Tetragonal Hf4PdGa from first principles

The starting structure is a calculated one from the Alexandria database (agm005879673).

Method
The geometry is from r2SCAN (our DFT code, 500 eV cutoff) under symmetry constraints. Values from the hybrid HSE06 (our DFT code) follow a separate relaxation.

Computing times, on virtual CPUs of a shared AMD EPYC server
Method | k-points | One run
r2SCAN (our DFT code) | 9×9×9 | 1.8 min on 1 CPU
revTPSS (VASP) | 9×9×9 | not given
HISS (our DFT code) | 7×7×7 | 60 s on 8 CPUs
HSE06 (our DFT code) | 7×7×7 | 67 s on 8 CPUs
One run is the wall time to compute the 6-atom cell from scratch, at fixed geometry with those k-points, plus any analysis of its bands, orbitals and charges, which differs between methods.

The plasma energy is the unscreened one, from the bands' slopes on the Fermi surface, which was sampled on a fine grid of its own, and not on the k-mesh. It is not the plasmon's energy, which is shifted by transitions between bands. Among metals that have been measured, Drude fits to optical data mostly come within 10% of such values for simple and noble metals. They are up to about 40% lower for transition metals and their compounds, and lower still for strongly correlated ones. The mean over directions is a root mean square, and can be far from the value in any one direction: here the values in the basal plane and along c differ by a factor of up to 1.9. Spin-orbit coupling can matter with Hf: in tests on metals with 5d elements, it lowered the plasma energy by 5% typically and 17% at most. The resistivity is only the part that phonons cause in a perfect, ordered crystal, by the Boltzmann equation with harmonic phonons and no thermal expansion. In tests, half of 74 compounds measured 1.1 to 2 times r2SCAN's value, or 1.2 to 2.1 times PBEsol's, in part from their defects. A quarter measured more, carbides often several times as much, and a few about a third less than was computed. Spin-orbit coupling is left out, and can matter with Hf: in tests with Ta, W, Re, Ir and Pt, leaving it out put the resistivity 4 to 36% low. With a mean free path under about 3 nm a real metal's resistivity begins to saturate. That is left out, and may be why PBEsol puts titanium's and vanadium's about 25% high. Vanadium's is 60% high in r2SCAN, which makes its coupling too strong. The mean over directions is the inverse of the mean conductivity, and is near a polycrystal's value. HSE06 tends to make a metal's bands too wide and its moments too large, so a GGA is often nearer to measurement.

Structure
data_Hf4PdGa
_symmetry_space_group_name_H-M 'I422'
_symmetry_Int_Tables_number 97
_cell_length_a 6.671
_cell_length_b 6.671
_cell_length_c 5.269
_cell_angle_alpha 90
_cell_angle_beta 90
_cell_angle_gamma 90
loop_
_atom_site_label
_atom_site_fract_x
_atom_site_fract_y
_atom_site_fract_z
Ga1 0 0 0.5
Pd1 0 0 0
Hf1 0.3444 0.1556 0.25

Stability
At 0 K, r2SCAN finds no imaginary vibration in a supercell of 48 atoms.

Properties
Formation energy (eV/atom): r2SCAN gives −0.438, HSE06 gives −0.446
Volume per atom (Å³): r2SCAN gives 19.54, HSE06 gives 19.82
Resistivity from phonons at 300 K (mean over directions), in μΩ cm: r2SCAN gives 77.8
Drude plasma energy (mean over directions), in eV: r2SCAN gives 3.01

It has no band gap in r2SCAN, and the states at the Fermi level are mainly Hf d. It has none in HISS or HSE06 either.